Relaxed structures: HfTiO4

In HfTiO4, every Hf atom was replaced by Zr or Sn. Each began in the structure of HfTiO4, and the atoms and the lattice relaxed within its symmetry.

HfTiO4 (Pc), relaxed in PBE (VASP):
{"group": "Pc", "cell": {"a": 4.976, "b": 4.984, "c": 5.367, "beta": 96.62}, "sites": [["Hf", "2a", 0.7125, 0.2836, 0.2868], ["O", "2a", 0.0758, 0.0486, 0.3596], ["O", "2a", 0.4496, 0.4506, 0.9501], ["O", "2a", 0.5652, 0.054, 0.5894], ["O", "2a", 0.9498, 0.4516, 0.6134], ["Ti", "2a", 0.2472, 0.2191, 0.7007]]}

TiSnO4 (Pnc2), relaxed in PBE (VASP):
{"group": "Pnc2", "cell": {"a": 5.105, "b": 4.7, "c": 5.755}, "sites": [["O", "4c", 0.1601, 0.2383, 0.3818], ["O", "4c", 0.3165, 0.7201, 0.109], ["Sn", "2b", 0.5, 0, 0.3319], ["Ti", "2a", 0, 0, 0.6865]]}
